Relaxed structures: Nb5WC2N4

In Nb5WC2N4, one N atom in 16 (site 4 of 4) was replaced by B or P. All runs used one cell of 48 atoms, in which the atoms and the lattice relaxed.

Nb5WC2N4 (P3m1), relaxed in r2SCAN:
{"group": "P3m1", "cell": {"a": 2.961, "c": 17.22}, "sites": [["C", "1c", "2/3", "1/3", 0.166], ["C", "1c", "2/3", "1/3", 0.8382], ["N", "1c", "2/3", "1/3", 0.3353], ["N", "1c", "2/3", "1/3", 0.5003], ["N", "1c", "2/3", "1/3", 0.6657], ["N", "1c", "2/3", "1/3", 0.9948], ["Nb", "1a", 0, 0, 0.084], ["Nb", "1a", 0, 0, 0.249], ["Nb", "1a", 0, 0, 0.4167], ["Nb", "1a", 0, 0, 0.5834], ["Nb", "1a", 0, 0, 0.7507], ["W", "1a", 0, 0, 0.9159]]}

Nb5WC2N4 (P3m1), relaxed in PBEsol:
{"group": "P3m1", "cell": {"a": 2.943, "c": 17.117}, "sites": [["C", "1c", "2/3", "1/3", 0.1661], ["C", "1c", "2/3", "1/3", 0.8377], ["N", "1c", "2/3", "1/3", 0.3353], ["N", "1c", "2/3", "1/3", 0.5003], ["N", "1c", "2/3", "1/3", 0.6657], ["N", "1c", "2/3", "1/3", 0.9952], ["Nb", "1a", 0, 0, 0.0837], ["Nb", "1a", 0, 0, 0.2494], ["Nb", "1a", 0, 0, 0.4167], ["Nb", "1a", 0, 0, 0.5833], ["Nb", "1a", 0, 0, 0.7504], ["W", "1a", 0, 0, 0.9161]]}

Nb5WC2N4 (P3m1), relaxed in r2SCAN+SOC:
{"group": "P3m1", "cell": {"a": 2.961, "c": 17.218}, "sites": [["C", "1c", "2/3", "1/3", 0.166], ["C", "1c", "2/3", "1/3", 0.8382], ["N", "1c", "2/3", "1/3", 0.3353], ["N", "1c", "2/3", "1/3", 0.5003], ["N", "1c", "2/3", "1/3", 0.6657], ["N", "1c", "2/3", "1/3", 0.9949], ["Nb", "1a", 0, 0, 0.0839], ["Nb", "1a", 0, 0, 0.249], ["Nb", "1a", 0, 0, 0.4167], ["Nb", "1a", 0, 0, 0.5834], ["Nb", "1a", 0, 0, 0.7508], ["W", "1a", 0, 0, 0.9159]]}

Nb5WC2N4 (P3m1), relaxed in HSE06:
{"group": "P3m1", "cell": {"a": 2.944, "c": 17.122}, "sites": [["C", "1c", "2/3", "1/3", 0.1662], ["C", "1c", "2/3", "1/3", 0.8383], ["N", "1c", "2/3", "1/3", 0.335], ["N", "1c", "2/3", "1/3", 0.5], ["N", "1c", "2/3", "1/3", 0.6655], ["N", "1c", "2/3", "1/3", 0.9954], ["Nb", "1a", 0, 0, 0.0841], ["Nb", "1a", 0, 0, 0.2491], ["Nb", "1a", 0, 0, 0.4166], ["Nb", "1a", 0, 0, 0.5832], ["Nb", "1a", 0, 0, 0.7506], ["W", "1a", 0, 0, 0.9162]]}

B substituting for N (site 4 of 4) in Nb5WC2N4 (P3m1), 1 in 16, relaxed in r2SCAN:
{"group": "P3m1", "cell": {"a": 5.941, "c": 17.226}, "sites": [["B", "1a", 0, 0, 0.6654], ["C", "1a", 0, 0, 0.1619], ["C", "1a", 0, 0, 0.8351], ["C", "3d", 0.0001, 0.5001, 0.1619], ["C", "3d", 0.5011, 0.0022, 0.8352], ["N", "1a", 0, 0, 0.0055], ["N", "1a", 0, 0, 0.3339], ["N", "1a", 0, 0, 0.4983], ["N", "3d", 0.0001, 0.5, 0.0056], ["N", "3d", 0.0003, 0.5001, 0.334], ["N", "3d", 0.0015, 0.5007, 0.6648], ["N", "3d", 0.5019, 0.0037, 0.4981], ["Nb", "1c", "2/3", "1/3", 0.2492], ["Nb", "1c", "2/3", "1/3", 0.4164], ["Nb", "1c", "2/3", "1/3", 0.5831], ["Nb", "1c", "2/3", "1/3", 0.751], ["Nb", "1c", "2/3", "1/3", 0.9163], ["Nb", "3d", 0.1665, 0.3329, 0.9163], ["Nb", "3d", 0.1666, 0.3331, 0.4164], ["Nb", "3d", 0.1667, 0.3334, 0.2493], ["Nb", "3d", 0.1675, 0.335, 0.5831], ["Nb", "3d", 0.1678, 0.3356, 0.751], ["W", "1c", "2/3", "1/3", 0.0843], ["W", "3d", 0.1667, 0.3334, 0.0843]]}

B substituting for N (site 4 of 4) in Nb5WC2N4 (P3m1), 1 in 16, relaxed in PBEsol:
{"group": "P3m1", "cell": {"a": 5.902, "c": 17.128}, "sites": [["B", "1a", 0, 0, 0.6654], ["C", "1a", 0, 0, 0.1624], ["C", "1a", 0, 0, 0.8349], ["C", "3d", 0.0001, 0.5001, 0.1624], ["C", "3d", 0.501, 0.0021, 0.8352], ["N", "1a", 0, 0, 0.0052], ["N", "1a", 0, 0, 0.334], ["N", "1a", 0, 0, 0.4985], ["N", "3d", 0.0001, 0.5, 0.0053], ["N", "3d", 0.0004, 0.5002, 0.334], ["N", "3d", 0.0011, 0.5006, 0.6647], ["N", "3d", 0.5018, 0.0036, 0.4981], ["Nb", "1c", "2/3", "1/3", 0.2495], ["Nb", "1c", "2/3", "1/3", 0.4163], ["Nb", "1c", "2/3", "1/3", 0.583], ["Nb", "1c", "2/3", "1/3", 0.7506], ["Nb", "1c", "2/3", "1/3", 0.9166], ["Nb", "3d", 0.1664, 0.3329, 0.9166], ["Nb", "3d", 0.1666, 0.3331, 0.4163], ["Nb", "3d", 0.1667, 0.3334, 0.2495], ["Nb", "3d", 0.1678, 0.3355, 0.5828], ["Nb", "3d", 0.1681, 0.3362, 0.7509], ["W", "1c", "2/3", "1/3", 0.0842], ["W", "3d", 0.1667, 0.3334, 0.0841]]}

B substituting for N (site 4 of 4) in Nb5WC2N4 (P3m1), 1 in 16, relaxed in r2SCAN+SOC:
{"group": "P3m1", "cell": {"a": 5.941, "c": 17.224}, "sites": [["B", "1a", 0, 0, 0.6654], ["C", "1a", 0, 0, 0.1619], ["C", "1a", 0, 0, 0.8352], ["C", "3d", 0.0001, 0.5001, 0.1619], ["C", "3d", 0.5011, 0.0021, 0.8352], ["N", "1a", 0, 0, 0.0054], ["N", "1a", 0, 0, 0.3339], ["N", "1a", 0, 0, 0.4983], ["N", "3d", 0.0001, 0.5, 0.0055], ["N", "3d", 0.0003, 0.5001, 0.334], ["N", "3d", 0.0016, 0.5008, 0.6648], ["N", "3d", 0.5019, 0.0037, 0.4981], ["Nb", "1c", "2/3", "1/3", 0.2492], ["Nb", "1c", "2/3", "1/3", 0.4163], ["Nb", "1c", "2/3", "1/3", 0.5831], ["Nb", "1c", "2/3", "1/3", 0.751], ["Nb", "1c", "2/3", "1/3", 0.9163], ["Nb", "3d", 0.1664, 0.3329, 0.9163], ["Nb", "3d", 0.1666, 0.3331, 0.4163], ["Nb", "3d", 0.1667, 0.3334, 0.2492], ["Nb", "3d", 0.1675, 0.335, 0.5831], ["Nb", "3d", 0.1678, 0.3356, 0.7511], ["W", "1c", "2/3", "1/3", 0.0843], ["W", "3d", 0.1667, 0.3334, 0.0843]]}

B substituting for N (site 4 of 4) in Nb5WC2N4 (P3m1), 1 in 16, relaxed in HSE06:
{"group": "P3m1", "cell": {"a": 5.906, "c": 17.124}, "sites": [["B", "1a", 0, 0, 0.6655], ["C", "1a", 0, 0, 0.1619], ["C", "1a", 0, 0, 0.8348], ["C", "3d", 0.0002, 0.5001, 0.1619], ["C", "3d", 0.501, 0.0021, 0.8349], ["N", "1a", 0, 0, 0.005], ["N", "1a", 0, 0, 0.3341], ["N", "1a", 0, 0, 0.4987], ["N", "3d", 0.0001, 0.5, 0.0051], ["N", "3d", 0.0001, 0.5, 0.3341], ["N", "3d", 0.0017, 0.5008, 0.665], ["N", "3d", 0.502, 0.0039, 0.4984], ["Nb", "1c", "2/3", "1/3", 0.2494], ["Nb", "1c", "2/3", "1/3", 0.4165], ["Nb", "1c", "2/3", "1/3", 0.5832], ["Nb", "1c", "2/3", "1/3", 0.7509], ["Nb", "1c", "2/3", "1/3", 0.9161], ["Nb", "3d", 0.1665, 0.333, 0.9161], ["Nb", "3d", 0.1666, 0.3332, 0.4165], ["Nb", "3d", 0.1667, 0.3334, 0.2495], ["Nb", "3d", 0.1675, 0.335, 0.5832], ["Nb", "3d", 0.1679, 0.3358, 0.751], ["W", "1c", "2/3", "1/3", 0.0841], ["W", "3d", 0.1667, 0.3334, 0.0841]]}

P substituting for N (site 4 of 4) in Nb5WC2N4 (P3m1), 1 in 16, relaxed in r2SCAN:
{"group": "P3m1", "cell": {"a": 5.961, "c": 17.348}, "sites": [["C", "1a", 0, 0, 0.1619], ["C", "1a", 0, 0, 0.8374], ["C", "3d", 0, 0.5, 0.1619], ["C", "3d", 0.5018, 0.0036, 0.8375], ["N", "1a", 0, 0, 0.0067], ["N", "1a", 0, 0, 0.3327], ["N", "1a", 0, 0, 0.4954], ["N", "3d", 0.0023, 0.5011, 0.6638], ["N", "3d", 0.5002, 0.0003, 0.0068], ["N", "3d", 0.5004, 0.0007, 0.3328], ["N", "3d", 0.5019, 0.0038, 0.4962], ["Nb", "1c", "2/3", "1/3", 0.2485], ["Nb", "1c", "2/3", "1/3", 0.4148], ["Nb", "1c", "2/3", "1/3", 0.5827], ["Nb", "1c", "2/3", "1/3", 0.7517], ["Nb", "1c", "2/3", "1/3", 0.918], ["Nb", "3d", 0.1661, 0.3322, 0.4143], ["Nb", "3d", 0.1662, 0.3324, 0.9185], ["Nb", "3d", 0.1667, 0.3334, 0.2486], ["Nb", "3d", 0.1729, 0.3457, 0.7554], ["Nb", "3d", 0.1733, 0.3467, 0.579], ["P", "1a", 0, 0, 0.666], ["W", "1c", "2/3", "1/3", 0.0849], ["W", "3d", 0.1667, 0.3334, 0.0849]]}

P substituting for N (site 4 of 4) in Nb5WC2N4 (P3m1), 1 in 16, relaxed in PBEsol:
{"group": "P3m1", "cell": {"a": 5.922, "c": 17.245}, "sites": [["C", "1a", 0, 0, 0.1624], ["C", "1a", 0, 0, 0.837], ["C", "3d", 0, 0.5, 0.1624], ["C", "3d", 0.5019, 0.0038, 0.8375], ["N", "1a", 0, 0, 0.0064], ["N", "1a", 0, 0, 0.3327], ["N", "1a", 0, 0, 0.4957], ["N", "3d", 0.0023, 0.5011, 0.664], ["N", "3d", 0.5001, 0.0003, 0.0064], ["N", "3d", 0.5003, 0.0006, 0.3327], ["N", "3d", 0.502, 0.004, 0.4961], ["Nb", "1c", "2/3", "1/3", 0.2488], ["Nb", "1c", "2/3", "1/3", 0.4147], ["Nb", "1c", "2/3", "1/3", 0.5826], ["Nb", "1c", "2/3", "1/3", 0.7514], ["Nb", "1c", "2/3", "1/3", 0.9183], ["Nb", "3d", 0.1662, 0.3323, 0.4142], ["Nb", "3d", 0.1662, 0.3324, 0.9188], ["Nb", "3d", 0.1667, 0.3334, 0.2488], ["Nb", "3d", 0.1731, 0.3461, 0.7552], ["Nb", "3d", 0.1734, 0.3468, 0.5787], ["P", "1a", 0, 0, 0.666], ["W", "1c", "2/3", "1/3", 0.0848], ["W", "3d", 0.1667, 0.3334, 0.0848]]}

P substituting for N (site 4 of 4) in Nb5WC2N4 (P3m1), 1 in 16, relaxed in r2SCAN+SOC:
{"group": "P3m1", "cell": {"a": 5.961, "c": 17.345}, "sites": [["C", "1a", 0, 0, 0.1619], ["C", "1a", 0, 0, 0.8374], ["C", "3d", 0.5, 0, 0.1619], ["C", "3d", 0.5018, 0.0036, 0.8375], ["N", "1a", 0, 0, 0.0067], ["N", "1a", 0, 0, 0.3327], ["N", "1a", 0, 0, 0.4954], ["N", "3d", 0.0023, 0.5011, 0.6639], ["N", "3d", 0.5002, 0.0003, 0.0067], ["N", "3d", 0.5004, 0.0007, 0.3328], ["N", "3d", 0.5019, 0.0038, 0.4962], ["Nb", "1c", "2/3", "1/3", 0.2485], ["Nb", "1c", "2/3", "1/3", 0.4147], ["Nb", "1c", "2/3", "1/3", 0.5827], ["Nb", "1c", "2/3", "1/3", 0.7518], ["Nb", "1c", "2/3", "1/3", 0.918], ["Nb", "3d", 0.1661, 0.3322, 0.4142], ["Nb", "3d", 0.1662, 0.3324, 0.9186], ["Nb", "3d", 0.1667, 0.3334, 0.2485], ["Nb", "3d", 0.1729, 0.3458, 0.7554], ["Nb", "3d", 0.1733, 0.3466, 0.579], ["P", "1a", 0, 0, 0.666], ["W", "1c", "2/3", "1/3", 0.0849], ["W", "3d", 0.1667, 0.3334, 0.0849]]}

P substituting for N (site 4 of 4) in Nb5WC2N4 (P3m1), 1 in 16, relaxed in HSE06:
{"group": "P3m1", "cell": {"a": 5.925, "c": 17.251}, "sites": [["C", "1a", 0, 0, 0.1619], ["C", "1a", 0, 0, 0.8372], ["C", "3d", 0.5001, 0.0002, 0.1618], ["C", "3d", 0.5018, 0.0037, 0.8374], ["N", "1a", 0, 0, 0.0062], ["N", "1a", 0, 0, 0.3328], ["N", "1a", 0, 0, 0.4958], ["N", "3d", 0.0023, 0.5011, 0.6642], ["N", "3d", 0.5002, 0.0003, 0.0063], ["N", "3d", 0.5005, 0.0009, 0.3329], ["N", "3d", 0.502, 0.0039, 0.4966], ["Nb", "1c", "2/3", "1/3", 0.2487], ["Nb", "1c", "2/3", "1/3", 0.4149], ["Nb", "1c", "2/3", "1/3", 0.5828], ["Nb", "1c", "2/3", "1/3", 0.7516], ["Nb", "1c", "2/3", "1/3", 0.9178], ["Nb", "3d", 0.1661, 0.3322, 0.4144], ["Nb", "3d", 0.1662, 0.3324, 0.9184], ["Nb", "3d", 0.1667, 0.3334, 0.2487], ["Nb", "3d", 0.1728, 0.3457, 0.7554], ["Nb", "3d", 0.1734, 0.3467, 0.579], ["P", "1a", 0, 0, 0.666], ["W", "1c", "2/3", "1/3", 0.0847], ["W", "3d", 0.1667, 0.3334, 0.0847]]}
